LaSnPt2 (P4/mmm)

LaSnPt2 was built from LaPb3 (Pm-3m) by replacing 33.3% of the Pb by Sn in an ordered pattern, then replacing Pb by Pt.

How was it computed?
We optimised the atoms and lattice with plane-wave PBE in VASP, keeping the symmetry. For comparison we relaxed it with the machine-learned potential PET-MAD-S 1.6, r2SCAN (VASP) and PBEsol (GPAW).

Computing times, on virtual CPUs of a shared server
Method | k-points | One run
PBE (VASP) | 8×8×8 | not given
PBEsol (GPAW) | 8×8×8 | 98 s on 2 CPUs
r2SCAN (VASP) | 8×8×8 | not given
PET-MAD-S 1.6 | n/a | under 1 s on 1 CPU
One run is the wall time to compute the 4-atom cell from scratch, at fixed geometry with those k-points, plus any analysis of its bands, orbitals and charges, which differs between methods.

The cell's proportions changed by 32% as it relaxed. A machine-learned potential finds that this structure, once disturbed, distorts and gains at least 187 meV per atom. The density of states is a broadened average over interpolated bands, and can be 20% or more from the value at the Fermi level itself. The Fermi velocity is from interpolated bands, which at times puts it 10 to 20% too low.

What does the calculation predict?
Property | PBE | PET-MAD-S 1.6 | r2SCAN | PBEsol
Formation energy (eV/atom) | −0.744 | −0.758 | n/a | −0.711
Volume per atom (Å³) | 21.88 | 21.43 | 21.46 | 20.86
Bulk modulus (GPa) | 102 | 102 | 113 | n/a
Density of states at E_F (states/eV per atom) | 0.49 | n/a | 0.44 | 0.45
Shear modulus (GPa) | 22 | 12 | 22 | n/a
Debye temperature from elasticity (K) | 161 | 121 | 160 | n/a
Highest phonon at Γ (cm⁻¹) | 135 | 145 | n/a | n/a
Mean Fermi velocity (10⁵ m/s) | 6.4 | n/a | 6.7 | 6.5

It has no band gap in PBE.

What is known of its stability?
At 0 K, PBE finds it unstable, with imaginary vibration at the zone centre (down to 37i cm⁻¹).

Where are the atoms?
The crystal is tetragonal, P4/mmm (No. 123), with a = 4.868 Å, c = 3.693 Å. Its sites are La 1a (0, 0, 0); Sn 1c (1/2, 1/2, 0); Pt 2e (0, 1/2, 1/2).